Relaxed structures: K

In pure K, every K atom was replaced by Ca or Pt. Each began in the structure of K, and the atoms and the lattice relaxed within its symmetry.

K (Fm-3m), relaxed in PBEsol (our DFT code):
{"group": "Fm-3m", "cell": {"a": 6.576}, "sites": [["K", "4a", 0, 0, 0]]}

K (Fm-3m), relaxed in AM05 (VASP):
{"group": "Fm-3m", "cell": {"a": 6.67}, "sites": [["K", "4a", 0, 0, 0]]}
